Computed properties of Hf3Nb2C3N2 (I4/mmm)

The starting structure is that of HfC (Fm-3m), with 2/5 of the C replaced by N and 2/5 of the Hf replaced by Nb in one ordered arrangement.

Method
Our DFT code relaxed the cell in r2SCAN, with our DFT code's soft PAW datasets, plane waves to 500 eV, Gaussian smearing of 0.1 eV. A copy was also relaxed with PBEsol (our DFT code) and the machine-learned potential MACE-MPA-0.

Computing times, on virtual CPUs of a shared AMD EPYC server
Method | k-points | One run
r2SCAN (our DFT code) | 9×9×9 | 72 s on 1 CPU
r2SCAN (VASP) | 9×9×9 | not given
PBEsol (our DFT code) | 9×9×9 | 57 s on 1 CPU
r2SCAN+SOC (our DFT code) | 9×9×9 | 82 s on 2 CPUs
HSE06 (our DFT code) | 9×9×9 | 57 s on 16 CPUs
HSEsol (our DFT code) | 9×9×9 | 57 s on 16 CPUs
MACE-MPA-0 | n/a | under 1 s on 1 CPU
One run is the wall time to compute the 10-atom cell from scratch, at fixed geometry with those k-points, plus any analysis of its bands, orbitals and charges, which differs between methods.

The formation energy's elemental references include diamond-cubic C. The density of states is a broadened average over interpolated bands, and can be 20% or more from the value at the Fermi level itself.

Structure
The crystal is tetragonal (I4/mmm). Its primitive cell in extended XYZ format, in Å:
10
Lattice="0 -3.2005 0 -3.2005 0 0 1.6002 -1.6002 -11.4013" pbc="T T T"
C 0 -3.2 -6.826
C -1.6 -1.6 0
C -1.6 -1.6 -4.575
N -1.6 -1.6 -9.118
N 0 -3.201 -2.283
Nb 0 -3.201 -4.643
Nb -1.6 -1.6 -6.758
Hf 0 -3.2 -9.071
Hf 0 0 0
Hf -1.6 -1.6 -2.331

Stability
At 0 K, PBEsol finds no imaginary vibration at the zone centre.

Properties
Property | r2SCAN | PBEsol | MACE-MPA-0
Formation energy (eV/atom) | −1.289 | −1.223 | −1.193
Volume per atom (Å³) | 11.68 | 11.44 | 11.68
Bulk modulus (GPa) | n/a | 284 | 294
Density of states at E_F (states/eV per atom) | 0.31 | 0.32 | n/a
Shear modulus (GPa) | n/a | 194 | 178
Debye temperature from elasticity (K) | n/a | 603 | 582
Highest phonon at Γ (cm⁻¹) | n/a | 642 | 572

It has no band gap in r2SCAN, and the states at the Fermi level are mainly Nb d and Hf d. It has none in HSE06 or HSEsol either.